Relaxed structures: C

Films of C with (110) faces were cut to different thicknesses. Hydrogen caps every broken bond. The in-plane lattice was held at the bulk's, and all atoms relaxed.

The (110) surface of C (Fd-3m), 5.0 Å film, hydrogen-capped, relaxed in PBEsol (GPAW):
12
Lattice="2.511 0 0 0 3.5511 0 0 0 18.6015" pbc="T T F"
H 1.256 1.185 6.516
H 0 3.254 6.516
C 1.256 1.794 7.438
C 0 2.645 7.438
C 0 0.002 8.669
C 1.256 0.886 8.669
C 1.256 1.778 9.932
C 0 2.661 9.932
C 0 0.018 11.163
C 1.256 0.87 11.163
H 1.256 1.479 12.086
H 0 2.96 12.086

The (110) surface of C (Fd-3m), 10.1 Å film, hydrogen-capped, relaxed in PBEsol (GPAW):
20
Lattice="2.511 0 0 0 3.5511 0 0 0 23.6315" pbc="T T F"
H 1.256 1.185 6.516
H 0 3.254 6.516
C 1.256 1.794 7.438
C 0 2.645 7.438
C 0 0.003 8.669
C 1.256 0.885 8.669
C 1.256 1.775 9.93
C 0 2.664 9.93
C 0 0 11.187
C 1.256 0.888 11.187
C 1.256 1.775 12.444
C 0 2.663 12.444
C 1.256 0.888 13.702
C 0 3.551 13.702
C 1.256 1.778 14.962
C 0 2.661 14.962
C 0 0.018 16.193
C 1.256 0.87 16.193
H 1.256 1.478 17.116
H 0 2.96 17.116

The (110) surface of C (Fd-3m), 15.1 Å film, hydrogen-capped, relaxed in PBEsol (GPAW):
28
Lattice="2.511 0 0 0 3.5511 0 0 0 28.6615" pbc="T T F"
H 1.256 1.185 6.516
H 0 3.254 6.516
C 1.256 1.794 7.438
C 0 2.645 7.438
C 0 0.003 8.669
C 1.256 0.885 8.669
C 1.256 1.775 9.93
C 0 2.664 9.93
C 0 0 11.187
C 1.256 0.888 11.187
C 1.256 1.776 12.444
C 0 2.663 12.444
C 0 0 13.702
C 1.256 0.888 13.702
C 1.256 1.775 14.96
C 0 2.663 14.96
C 0 0 16.217
C 1.256 0.888 16.217
C 1.256 1.775 17.475
C 0 2.663 17.475
C 1.256 0.888 18.732
C 0 3.551 18.732
C 1.256 1.778 19.992
C 0 2.661 19.992
C 0 0.018 21.223
C 1.256 0.87 21.223
H 1.256 1.478 22.146
H 0 2.96 22.146

The (110) surface of C (Fd-3m), 20.1 Å film, hydrogen-capped, relaxed in PBEsol (GPAW):
36
Lattice="2.511 0 0 0 3.5511 0 0 0 33.6915" pbc="T T F"
H 1.256 1.185 6.515
H 0 3.254 6.515
C 1.256 1.794 7.438
C 0 2.645 7.438
C 0 0.003 8.669
C 1.256 0.885 8.669
C 1.256 1.775 9.929
C 0 2.664 9.929
C 0 0 11.187
C 1.256 0.888 11.187
C 1.256 1.776 12.444
C 0 2.663 12.444
C 0 0 13.702
C 1.256 0.888 13.702
C 1.256 1.775 14.959
C 0 2.663 14.959
C 0 0 16.217
C 1.256 0.888 16.217
C 1.256 1.775 17.474
C 0 2.663 17.474
C 0 0 18.732
C 1.256 0.888 18.732
C 1.256 1.775 19.99
C 0 2.663 19.99
C 0 0 21.247
C 1.256 0.888 21.247
C 1.256 1.775 22.505
C 0 2.663 22.505
C 1.256 0.888 23.762
C 0 3.551 23.762
C 1.256 1.778 25.022
C 0 2.661 25.022
C 0 0.018 26.253
C 1.256 0.87 26.253
H 1.256 1.479 27.176
H 0 2.96 27.176
